Relaxed structures: Mg4Pt2Ga3

Films of Mg4Pt2Ga3 were cut with (001), (100) or (110) faces. Each has the bulk's composition, and bare surfaces. Indices refer to the conventional cell of the ordered crystal (C2/m). The in-plane lattice was held at the bulk's, and all atoms relaxed.

Mg4Pt2Ga3 (C2/m), relaxed in PBEsol:
{"group": "C2/m", "cell": {"a": 13.708, "b": 4.249, "c": 5.513, "beta": 98.67}, "sites": [["Ga", "2a", 0, 0, 0], ["Ga", "4i", 0.143, 0, 0.6696], ["Mg", "4i", 0.0865, 0.5, 0.3743], ["Mg", "4i", 0.2135, 0, 0.1835], ["Pt", "4i", 0.0976, 0.5, 0.8939]]}

Mg4Pt2Ga3 (C2/m), relaxed in r2SCAN+D3(BJ)-ATM:
{"group": "C2/m", "cell": {"a": 13.7, "b": 4.241, "c": 5.49, "beta": 98.8}, "sites": [["Ga", "2a", 0, 0, 0], ["Ga", "4i", 0.1452, 0, 0.6692], ["Mg", "4i", 0.0867, 0.5, 0.3738], ["Mg", "4i", 0.2133, 0, 0.1835], ["Pt", "4i", 0.0979, 0.5, 0.8914]]}

The (001) surface of Mg4Pt2Ga3 (C2/m), 10.9 Å film, relaxed in r2SCAN:
18
Lattice="7.2104 0.0093 0 -1.2587 4.061 0 0 0 22.5306" pbc="T T F"
Mg 0.76 2.461 6.554
Ga 4.698 3.682 6.722
Mg 3.43 1.063 7.429
Pt 5.883 1.823 8.068
Ga 0.825 0.256 8.486
Pt 1.508 2.693 9.172
Mg 4.07 3.487 9.532
Ga 2.981 0.924 10.269
Mg 6.528 2.023 10.607
Mg 1.816 2.788 11.924
Ga 5.363 3.888 12.262
Mg 4.274 1.325 12.999
Pt -0.375 2.109 13.359
Ga 1.567 0.486 14.045
Pt 2.461 2.988 14.463
Mg 4.914 3.749 15.102
Ga 3.646 1.13 15.808
Mg 0.373 2.341 15.977

The (001) surface of Mg4Pt2Ga3 (C2/m), 10.9 Å film, relaxed in PBEsol:
18
Lattice="7.1759 -0.0001 0 -1.258 4.0586 0 0 0 22.5306" pbc="T T F"
Mg 0.755 2.458 6.526
Ga 4.674 3.673 6.709
Mg 3.404 1.055 7.44
Pt 5.863 1.817 8.074
Ga 0.797 0.247 8.532
Pt 1.49 2.686 9.148
Mg 4.042 3.477 9.528
Ga 2.952 0.915 10.275
Mg 6.488 2.011 10.618
Mg 1.809 2.785 11.913
Ga 5.345 3.881 12.256
Mg 4.255 1.319 13.002
Pt -0.369 2.11 13.383
Ga 1.582 0.49 13.998
Pt 2.434 2.979 14.456
Mg 4.893 3.741 15.091
Ga 3.623 1.123 15.821
Mg 0.367 2.338 16.004

The (001) surface of Mg4Pt2Ga3 (C2/m), 10.9 Å film, relaxed in r2SCAN+D3(BJ)-ATM:
18
Lattice="7.1711 0.0025 0 -1.2557 4.0512 0 0 0 22.5306" pbc="T T F"
Mg 0.74 2.449 6.561
Ga 4.639 3.658 6.738
Mg 3.392 1.051 7.437
Pt 5.835 1.808 8.086
Ga 0.805 0.249 8.507
Pt 1.489 2.682 9.178
Mg 4.042 3.473 9.549
Ga 2.975 0.922 10.27
Mg 6.482 2.009 10.618
Mg 1.811 2.782 11.913
Ga 5.319 3.869 12.261
Mg 4.252 1.318 12.981
Pt -0.366 2.107 13.353
Ga 1.573 0.488 14.023
Pt 2.459 2.982 14.445
Mg 4.902 3.74 15.094
Ga 3.654 1.133 15.793
Mg 0.383 2.339 15.97

The (100) surface of Mg4Pt2Ga3 (C2/m), 13.6 Å film, relaxed in r2SCAN:
18
Lattice="4.2516 0 0 0 5.5166 0 0 0 25.5627" pbc="T T F"
Mg 2.126 1.44 6.666
Ga 2.126 4.339 7.395
Pt 0 0.139 7.942
Mg 0 2.827 8.202
Ga 2.126 0.88 9.463
Mg 0 4.642 10.489
Pt 0 1.807 10.725
Ga 2.126 3.123 11.312
Mg 2.126 0.416 12.304
Mg 0 2.684 13.259
Ga 0 5.493 14.25
Pt 2.126 1.293 14.838
Mg 2.126 3.974 15.074
Ga 0 2.219 16.1
Mg 2.126 0.273 17.361
Pt 2.126 2.961 17.62
Ga 0 4.277 18.167
Mg 0 1.66 18.897

The (100) surface of Mg4Pt2Ga3 (C2/m), 13.6 Å film, relaxed in PBEsol:
18
Lattice="4.2491 0 0 0 5.5131 0 0 0 25.5627" pbc="T T F"
Mg 2.125 1.454 6.688
Ga 2.125 4.347 7.457
Pt 0 0.16 7.98
Mg 0 2.841 8.225
Ga 2.125 0.892 9.475
Mg 0 4.633 10.511
Pt 0 1.789 10.732
Ga 2.125 3.122 11.297
Mg 2.125 0.415 12.307
Mg 0 2.683 13.256
Ga 0 5.489 14.266
Pt 2.125 1.309 14.83
Mg 2.125 3.978 15.052
Ga 0 2.205 16.088
Mg 2.125 0.256 17.337
Pt 2.125 2.938 17.583
Ga 0 4.263 18.106
Mg 0 1.644 18.874

The (100) surface of Mg4Pt2Ga3 (C2/m), 13.6 Å film, relaxed in r2SCAN+D3(BJ)-ATM:
18
Lattice="4.2413 0 0 0 5.4903 0 0 0 25.5627" pbc="T T F"
Mg 2.121 1.433 6.688
Ga 2.121 4.309 7.413
Pt 0 0.132 7.966
Mg 0 2.81 8.227
Ga 2.121 0.866 9.479
Mg 0 4.611 10.509
Pt 0 1.792 10.739
Ga 2.121 3.107 11.329
Mg 2.121 0.406 12.304
Mg 0 2.678 13.259
Ga 0 5.468 14.233
Pt 2.121 1.293 14.824
Mg 2.121 3.964 15.054
Ga 0 2.219 16.084
Mg 2.121 0.275 17.336
Pt 2.121 2.953 17.596
Ga 0 4.266 18.149
Mg 0 1.652 18.875

The (110) surface of Mg4Pt2Ga3 (C2/m), 8.1 Å film, relaxed in r2SCAN:
18
Lattice="5.5166 0.0031 0 -1.0292 7.1365 0 0 0 20.4074" pbc="T T F"
Mg 2.138 6.59 6.456
Pt -0.77 6.319 7.051
Ga 3.395 4.134 7.317
Mg 0.622 4.154 7.365
Ga 4.877 1.229 8.103
Ga 0.951 7.006 8.809
Mg 1.977 2.756 9.409
Pt 4.775 3.204 9.531
Mg 3.709 5.835 9.509
Pt 0.744 0.631 10.876
Mg 0.781 5.137 10.898
Mg 3.542 1.08 10.998
Ga 3.539 3.966 11.598
Ga 0.642 2.607 12.304
Mg 3.867 6.819 13.043
Ga 1.094 6.838 13.091
Pt -0.257 4.65 13.356
Mg 2.351 4.383 13.952

The (110) surface of Mg4Pt2Ga3 (C2/m), 8.1 Å film, relaxed in PBEsol:
18
Lattice="5.5131 -0.0001 0 -1.0327 7.1012 0 0 0 20.4074" pbc="T T F"
Mg 2.115 6.553 6.414
Pt -0.782 6.276 7.041
Ga 3.399 4.081 7.31
Mg 0.619 4.108 7.357
Ga 4.845 1.234 8.056
Ga 0.934 6.982 8.78
Mg 1.979 2.752 9.416
Mg 3.705 5.793 9.501
Pt 4.776 3.164 9.563
Pt 0.737 0.649 10.844
Mg 0.775 5.122 10.906
Mg 3.534 1.062 10.991
Ga 3.547 3.933 11.627
Ga 0.668 2.58 12.351
Ga 1.082 6.834 13.098
Mg 3.861 6.807 13.051
Pt -0.251 4.639 13.367
Mg 2.365 4.361 13.994

The (110) surface of Mg4Pt2Ga3 (C2/m), 8.1 Å film, relaxed in r2SCAN+D3(BJ)-ATM:
18
Lattice="5.4903 -0.0079 0 -1.0384 7.0955 0 0 0 20.4074" pbc="T T F"
Mg 2.109 6.544 6.438
Pt -0.773 6.279 7.042
Ga 3.368 4.083 7.306
Mg 0.607 4.107 7.362
Ga 4.831 1.214 8.088
Ga 0.937 6.96 8.797
Mg 1.965 2.751 9.421
Mg 3.68 5.779 9.497
Pt 4.748 3.168 9.553
Pt 0.737 0.633 10.855
Mg 0.767 5.118 10.91
Mg 3.519 1.05 10.986
Ga 3.51 3.937 11.611
Ga 0.653 2.587 12.319
Mg 3.839 6.79 13.046
Ga 1.079 6.814 13.101
Pt -0.271 4.626 13.366
Mg 2.337 4.353 13.969
